Monoclinic Pb4HfZr3S12 from first principles

This crystal was built from PbZrS3 (Pnma) by replacing 25% of the Zr by Hf in an ordered pattern.

How was it computed?
GPAW relaxed the cell in LDA, with GPAW's LDA PAW data sets, plane waves to 550 eV, Gaussian smearing of 0.02 eV. That geometry also served for the hybrid HSE03 (VASP).

Computing times, on virtual CPUs of a shared server
Method | k-points | One run
LDA (GPAW) | 2×5×2 | 3.7 min on 6 CPUs
r2SCAN (VASP) | 2×5×2 | not given
HSE03 (VASP) | 1×3×1 | not given
One run is the wall time to compute the 20-atom cell from scratch, at fixed geometry with those k-points, plus any analysis of its bands, orbitals and charges, which differs between methods.

Spin-orbit coupling is left out of the properties listed below, though the crystal holds Pb. The formation energy's elemental references include the S8 molecule.

Where are the atoms?
The crystal is monoclinic (Pm). Its primitive cell in fractional coordinates:
a, b, c = 8.807, 3.708, 13.592 Å; α, β, γ = 90°, 89.93°, 90°
S 0.512 0.25 0.6069
S 0.4896 0.75 0.3926
S 0.0122 0.25 0.8924
S 0.9886 0.75 0.1078
S 0.6643 0.25 0.0128
S 0.3363 0.75 0.9869
S 0.1635 0.25 0.4869
S 0.8335 0.75 0.512
S 0.7271 0.75 0.781
S 0.2742 0.25 0.2189
S 0.2259 0.75 0.7189
S 0.7731 0.25 0.2823
Hf 0.6664 0.25 0.4503
Zr 0.3315 0.75 0.5498
Zr 0.1681 0.25 0.0499
Zr 0.8331 0.75 0.9504
Pb 0.0093 0.25 0.6743
Pb 0.9895 0.75 0.3257
Pb 0.5109 0.25 0.8256
Pb 0.4905 0.75 0.1745

What does the calculation predict?
Property | Method and value
Band gap (eV) | LDA gives 0.91, HSE03 gives 1.46
Formation energy (eV/atom) | LDA gives −1.272
Volume per atom (Å³) | LDA gives 22.19

In LDA the gap is nearly direct; the valence edge is mainly S p; the conduction edge is mainly Zr d.

What is known of its stability?
At 0 K, the machine-learned potential PET-OMAD-S+D3(BJ) finds no imaginary vibration in a supercell of 40 atoms.